TlAg2AsO4 (I-42m)

TlAg2AsO4 was modelled from KAg2AsO4 (I-42m) by replacing K by Tl.

PBE: plane-wave DFT (VASP), gave the structure
HSE06@PBE: hybrid DFT (GPAW), at the PBE geometry
SevenNet-l3i5: machine-learned potential, relaxed for itself
r2SCAN: meta-GGA DFT (VASP), at the PBE geometry

Computing times, on virtual CPUs of a shared server
Method | k-points | One run
PBE (VASP) | 9×9×9 | not given
r2SCAN (VASP) | 9×9×9 | not given
HSE06@PBE (GPAW) | 5×5×5 | 7.7 min on 8 CPUs
SevenNet-l3i5 | n/a | under 1 s on 1 CPU
One run is the wall time to compute the 8-atom cell from scratch, at fixed geometry with those k-points, plus any analysis of its bands, orbitals and charges, which differs between methods.

A machine-learned potential finds that this structure, once disturbed, distorts and gains at least 12 meV per atom. The HSE06@PBE k-mesh misses a band edge, which was reached by a step of 0.17 eV along the PBE bands. Spin-orbit coupling is left out of the properties listed below, though the crystal holds Tl.

data_TlAg2AsO4
_symmetry_space_group_name_H-M 'I-42m'
_symmetry_Int_Tables_number 121
_cell_length_a 5.915
_cell_length_b 5.915
_cell_length_c 7.604
_cell_angle_alpha 90
_cell_angle_beta 90
_cell_angle_gamma 90
loop_
_atom_site_label
_atom_site_fract_x
_atom_site_fract_y
_atom_site_fract_z
O1 0.1703 0.1703 0.131
Tl1 0 0 0.5
As1 0 0 0
Ag1 0 0.5 0.25

Tl has 8 O at 2.93 to 3.15 Å; Ag has 4 O at 2.37 Å; As has 4 O at 1.74 Å.

At 0 K, SevenNet-l3i5 finds it unstable, with imaginary vibration at the zone centre (down to 26i cm⁻¹).

Property | Method and value
Band gap (eV) | PBE gives 1.58, HSE06@PBE gives 3.08, r2SCAN gives 1.93
Formation energy (eV/atom) | PBE gives −0.787, SevenNet-l3i5 gives −0.770
Volume per atom (Å³) | PBE gives 16.63, SevenNet-l3i5 gives 16.81
Harmonic-mean electron mass (m_e) | PBE gives 0.577
Harmonic-mean hole mass (m_e) | PBE gives 1.41

In PBE the gap is indirect; the valence edge is mainly Ag d and O p.